Relaxed structures: InAlN2

In InAlN2, every In atom was replaced by Sc or Ga. Each began in the structure of InAlN2, and the atoms and the lattice relaxed within its symmetry.

InAlN2 (P3m1), relaxed in rSCAN (VASP):
{"group": "P3m1", "cell": {"a": 3.307, "c": 5.448}, "sites": [["Al", "1a", 0, 0, 0.5051], ["In", "1c", "2/3", "1/3", 0.0041], ["N", "1a", 0, 0, 0.8459], ["N", "1c", "2/3", "1/3", 0.4048]]}

ScAlN2 (P3m1), relaxed in LDA (GPAW):
{"group": "P3m1", "cell": {"a": 3.309, "c": 5.007}, "sites": [["Al", "1a", 0, 0, 0.4972], ["N", "1a", 0, 0, 0.871], ["N", "1c", "2/3", "1/3", 0.4081], ["Sc", "1c", "2/3", "1/3", 0.9837]]}

ScAlN2 (P3m1), relaxed in rSCAN (VASP):
{"group": "P3m1", "cell": {"a": 3.318, "c": 5.174}, "sites": [["Al", "1a", 0, 0, 0.5017], ["N", "1a", 0, 0, 0.8634], ["N", "1c", "2/3", "1/3", 0.406], ["Sc", "1c", "2/3", "1/3", 0.9889]]}

GaAlN2 (P3m1), relaxed in LDA (GPAW):
{"group": "P3m1", "cell": {"a": 3.144, "c": 5.094}, "sites": [["Al", "1a", 0, 0, 0.4996], ["Ga", "1c", "2/3", "1/3", 0.0023], ["N", "1a", 0, 0, 0.869], ["N", "1c", "2/3", "1/3", 0.389]]}

GaAlN2 (P3m1), relaxed in rSCAN (VASP):
{"group": "P3m1", "cell": {"a": 3.141, "c": 5.09}, "sites": [["Al", "1a", 0, 0, 0.4998], ["Ga", "1c", "2/3", "1/3", 0.002], ["N", "1a", 0, 0, 0.871], ["N", "1c", "2/3", "1/3", 0.3873]]}

GaAlN2 (P3m1), held on the lattice of InAlN2, relaxed in LDA (GPAW):
{"group": "P3m1", "cell": {"a": 3.277, "c": 5.398}, "sites": [["Al", "1a", 0, 0, 0.501], ["Ga", "1c", "2/3", "1/3", 0.0022], ["N", "1a", 0, 0, 0.8695], ["N", "1c", "2/3", "1/3", 0.3873]]}

GaAlN2 (P3m1), held on the lattice of InAlN2, relaxed in rSCAN (VASP):
{"group": "P3m1", "cell": {"a": 3.307, "c": 5.448}, "sites": [["Al", "1a", 0, 0, 0.5009], ["Ga", "1c", "2/3", "1/3", 0.0022], ["N", "1a", 0, 0, 0.8701], ["N", "1c", "2/3", "1/3", 0.3869]]}
